Relaxed structures: WCrSi4

Films of WCrSi4 with (100) faces were cut to different thicknesses. Each has the bulk's composition, and bare surfaces. Indices refer to the conventional cell of the ordered crystal (Cmmm). On the tetragonal axes of the simpler crystal in which Cr and W aren't told apart, (100) is of the type {110}. The in-plane lattice was held at the bulk's, and all atoms relaxed.

WCrSi4 (Cmmm), relaxed in PBE (VASP):
{"group": "Cmmm", "cell": {"a": 4.484, "b": 7.724, "c": 4.476}, "sites": [["Cr", "2c", 0, 0.5, 0.5], ["Si", "4i", 0, 0.3375, 0], ["Si", "4j", 0, 0.1671, 0.5], ["W", "2a", 0, 0, 0]]}

The (100) surface of WCrSi4 (Cmmm), 4.5 Å film, relaxed in PBE (VASP) (doubtful):
12
Lattice="4.4759 0 0 0 7.7236 0 0 0 15.2419" pbc="T T F"
Si 2.238 2.497 6.424
Si 2.238 5.227 6.424
Si 0 1.21 6.481
W 0 3.862 6.535
Si 0 6.514 6.481
Cr 2.238 0 6.81
Cr 2.238 3.862 8.432
W 0 0 8.706
Si 2.238 1.365 8.818
Si 0 2.652 8.761
Si 0 5.072 8.761
Si 2.238 6.359 8.818

The (100) surface of WCrSi4 (Cmmm), 6.7 Å film, relaxed in PBE (VASP) (doubtful):
18
Lattice="4.4759 0 0 0 7.7236 0 0 0 17.4837" pbc="T T F"
Si 0 1.22 6.42
Si 0 6.504 6.42
Si 2.238 2.554 6.542
Si 2.238 5.17 6.542
W 0 3.862 6.572
Cr 2.238 0 6.691
W 0 0 8.742
Si 2.238 1.291 8.742
Si 0 2.61 8.742
Cr 2.238 3.862 8.742
Si 0 5.113 8.742
Si 2.238 6.432 8.742
Cr 2.238 0 10.792
Si 2.238 2.554 10.942
W 0 3.862 10.912
Si 2.238 5.17 10.942
Si 0 1.22 11.064
Si 0 6.504 11.064

The (100) surface of WCrSi4 (Cmmm), 9.0 Å film, relaxed in PBE (VASP) (doubtful):
24
Lattice="4.4759 0 0 0 7.7236 0 0 0 19.7256" pbc="T T F"
Si 0 1.217 6.426
Si 0 6.507 6.426
Si 2.238 2.552 6.53
Si 2.238 5.171 6.53
W 0 3.862 6.561
Cr 2.238 0 6.7
Si 0 2.604 8.709
Si 0 5.12 8.709
W 0 0 8.753
Si 2.238 1.295 8.757
Cr 2.238 3.862 8.76
Si 2.238 6.429 8.757
Cr 2.238 0 10.966
Si 0 1.258 11.016
Si 2.238 2.567 10.969
W 0 3.862 10.972
Si 2.238 5.157 10.969
Si 0 6.466 11.016
Cr 2.238 3.862 13.026
W 0 0 13.165
Si 2.238 1.309 13.195
Si 2.238 6.414 13.195
Si 0 2.645 13.3
Si 0 5.079 13.3
